Relaxed structures: Cu4ScInAl2S4Se4

Biaxial strain was applied to Cu4ScInAl2S4Se4 in the (100) plane. Positive strain is tensile. Indices refer to the conventional cell of the ordered crystal (C2). The atoms and the rest of the lattice relaxed, so that the only stress is the imposed one.

Cu4ScInAl2S4Se4 (C2), relaxed in r2SCAN (VASP):
{"group": "C2", "cell": {"a": 7.86, "b": 11.151, "c": 7.755, "beta": 90.82}, "sites": [["Al", "4c", 0.2445, 0.7309, 0.7541], ["Cu", "2a", 0, 0.997, 0], ["Cu", "2b", 0, 0.4969, 0.5], ["Cu", "4c", 0.2488, 0.219, 0.7443], ["In", "2a", 0, 0.4874, 0], ["S", "4c", 0.2361, 0.6156, 0.5122], ["S", "4c", 0.2391, 0.1157, 0.0028], ["Sc", "2b", 0, 0.996, 0.5], ["Se", "4c", 0.0024, 0.3498, 0.2669], ["Se", "4c", 0.0031, 0.8537, 0.2391]]}

Cu4ScInAl2S4Se4 (C2), -2% biaxial strain in the (100) plane, relaxed in r2SCAN (VASP):
{"group": "C2", "cell": {"a": 8.018, "b": 10.927, "c": 7.601, "beta": 91.03}, "sites": [["Al", "4c", 0.2424, 0.7324, 0.7533], ["Cu", "2a", 0, 0.9988, 0], ["Cu", "2b", 0, 0.4965, 0.5], ["Cu", "4c", 0.2479, 0.2204, 0.7435], ["In", "2a", 0, 0.49, 0], ["S", "4c", 0.2328, 0.6128, 0.5117], ["S", "4c", 0.2392, 0.114, 0.0022], ["Sc", "2b", 0, 0.0024, 0.5], ["Se", "4c", 0.0041, 0.8531, 0.241], ["Se", "4c", 0.0043, 0.3466, 0.2667]]}

Cu4ScInAl2S4Se4 (C2), -2% biaxial strain in the (100) plane, relaxed in PBEsol (VASP):
{"group": "C2", "cell": {"a": 7.979, "b": 10.878, "c": 7.534, "beta": 91.39}, "sites": [["Al", "4c", 0.2399, 0.7333, 0.7546], ["Cu", "2a", 0, 0.9987, 0], ["Cu", "2b", 0, 0.495, 0.5], ["Cu", "4c", 0.2468, 0.2198, 0.741], ["In", "2a", 0, 0.4899, 0], ["S", "4c", 0.2298, 0.6118, 0.5116], ["S", "4c", 0.2377, 0.1136, 0.9987], ["Sc", "2b", 0, 0.0063, 0.5], ["Se", "4c", 0.0029, 0.3454, 0.2685], ["Se", "4c", 0.0092, 0.8544, 0.2421]]}

Cu4ScInAl2S4Se4 (C2), -1% biaxial strain in the (100) plane, relaxed in r2SCAN (VASP):
{"group": "C2", "cell": {"a": 7.937, "b": 11.038, "c": 7.678, "beta": 90.91}, "sites": [["Al", "4c", 0.2438, 0.7316, 0.7536], ["Cu", "2a", 0, 0.9978, 0], ["Cu", "2b", 0, 0.4968, 0.5], ["Cu", "4c", 0.2486, 0.2197, 0.7442], ["In", "2a", 0, 0.4888, 0], ["S", "4c", 0.2346, 0.6143, 0.5118], ["S", "4c", 0.239, 0.1149, 0.0026], ["Sc", "2b", 0, 0.9989, 0.5], ["Se", "4c", 0.0031, 0.3484, 0.2668], ["Se", "4c", 0.0034, 0.8533, 0.2399]]}

Cu4ScInAl2S4Se4 (C2), -1% biaxial strain in the (100) plane, relaxed in PBEsol (VASP):
{"group": "C2", "cell": {"a": 7.894, "b": 10.989, "c": 7.61, "beta": 91.27}, "sites": [["Al", "4c", 0.2417, 0.7323, 0.755], ["Cu", "2a", 0, 0.9974, 0], ["Cu", "2b", 0, 0.4958, 0.5], ["Cu", "4c", 0.2468, 0.2191, 0.7416], ["In", "2a", 0, 0.4889, 0], ["S", "4c", 0.2319, 0.6134, 0.5115], ["S", "4c", 0.2372, 0.1145, 0.9987], ["Sc", "2b", 0, 0.0019, 0.5], ["Se", "4c", 0.0017, 0.3477, 0.2687], ["Se", "4c", 0.0084, 0.8542, 0.2405]]}

Cu4ScInAl2S4Se4 (C2), +1% biaxial strain in the (100) plane, relaxed in r2SCAN (VASP):
{"group": "C2", "cell": {"a": 7.789, "b": 11.261, "c": 7.834, "beta": 90.74}, "sites": [["Al", "4c", 0.2449, 0.7301, 0.7542], ["Cu", "2a", 0, 0.9964, 0], ["Cu", "2b", 0, 0.4969, 0.5], ["Cu", "4c", 0.249, 0.2185, 0.7447], ["In", "2a", 0, 0.486, 0], ["S", "4c", 0.2375, 0.6166, 0.5124], ["S", "4c", 0.2394, 0.1164, 0.0032], ["Sc", "2b", 0, 0.9935, 0.5], ["Se", "4c", 0.0019, 0.3509, 0.2669], ["Se", "4c", 0.0028, 0.8542, 0.2384]]}

Cu4ScInAl2S4Se4 (C2), +1% biaxial strain in the (100) plane, relaxed in PBEsol (VASP):
{"group": "C2", "cell": {"a": 7.733, "b": 11.211, "c": 7.764, "beta": 91.08}, "sites": [["Al", "4c", 0.2435, 0.7306, 0.7552], ["Cu", "2a", 0, 0.9956, 0], ["Cu", "2b", 0, 0.4959, 0.5], ["Cu", "4c", 0.2478, 0.2178, 0.7433], ["In", "2a", 0, 0.4861, 0], ["S", "4c", 0.235, 0.6162, 0.511], ["S", "4c", 0.2374, 0.1161, 0.9994], ["Sc", "2b", 0, 0.9957, 0.5], ["Se", "4c", 0, 0.3507, 0.7309], ["Se", "4c", 0.0073, 0.8551, 0.2384]]}

Cu4ScInAl2S4Se4 (C2), +2% biaxial strain in the (100) plane, relaxed in r2SCAN (VASP):
{"group": "C2", "cell": {"a": 7.719, "b": 11.373, "c": 7.911, "beta": 90.71}, "sites": [["Al", "4c", 0.2452, 0.7296, 0.7546], ["Cu", "2a", 0, 0.9955, 0], ["Cu", "2b", 0, 0.4967, 0.5], ["Cu", "4c", 0.249, 0.2179, 0.7442], ["In", "2a", 0, 0.4849, 0], ["S", "4c", 0.2387, 0.6175, 0.5132], ["S", "4c", 0.2396, 0.1172, 0.0034], ["Sc", "2b", 0, 0.9915, 0.5], ["Se", "4c", 0.0016, 0.352, 0.2667], ["Se", "4c", 0.0029, 0.8548, 0.2381]]}

Cu4ScInAl2S4Se4 (C2), +2% biaxial strain in the (100) plane, relaxed in PBEsol (VASP):
{"group": "C2", "cell": {"a": 7.658, "b": 11.322, "c": 7.841, "beta": 90.99}, "sites": [["Al", "4c", 0.2441, 0.7299, 0.7551], ["Cu", "2a", 0, 0.9949, 0], ["Cu", "2b", 0, 0.4958, 0.5], ["Cu", "4c", 0.2482, 0.2173, 0.744], ["In", "2a", 0, 0.4847, 0], ["S", "4c", 0.2364, 0.6173, 0.5107], ["S", "4c", 0.2376, 0.1169, 0.9999], ["Sc", "2b", 0, 0.9932, 0.5], ["Se", "4c", 0.0007, 0.3519, 0.7309], ["Se", "4c", 0.0069, 0.8557, 0.2377]]}

Cu4ScInAl2S4Se4 (C2), +2% biaxial strain in the (100) plane, other dimensions held, relaxed in r2SCAN (VASP):
{"group": "C2", "cell": {"a": 7.861, "b": 11.373, "c": 7.911, "beta": 90.84}, "sites": [["Al", "4c", 0.2451, 0.7299, 0.7538], ["Cu", "2a", 0, 0.9966, 0], ["Cu", "2b", 0, 0.4972, 0.5], ["Cu", "4c", 0.2487, 0.219, 0.7446], ["In", "2a", 0, 0.4861, 0], ["S", "4c", 0.2386, 0.6164, 0.5129], ["S", "4c", 0.2399, 0.1164, 0.0041], ["Sc", "2b", 0, 0.993, 0.5], ["Se", "4c", 0.0017, 0.854, 0.2392], ["Se", "4c", 0.0028, 0.3511, 0.2661]]}

Cu4ScInAl2S4Se4 (C2), +2% biaxial strain in the (100) plane, other dimensions held, relaxed in PBEsol (VASP):
{"group": "C2", "cell": {"a": 7.812, "b": 11.322, "c": 7.841, "beta": 91.19}, "sites": [["Al", "4c", 0.2445, 0.7302, 0.7543], ["Cu", "2a", 0, 0.9959, 0], ["Cu", "2b", 0, 0.4965, 0.5], ["Cu", "4c", 0.2481, 0.2185, 0.744], ["In", "2a", 0, 0.4863, 0], ["S", "4c", 0.2363, 0.6159, 0.5104], ["S", "4c", 0.2376, 0.1161, 0.0004], ["Sc", "2b", 0, 0.9948, 0.5], ["Se", "4c", 0.0002, 0.351, 0.2685], ["Se", "4c", 0.0055, 0.8547, 0.2388]]}
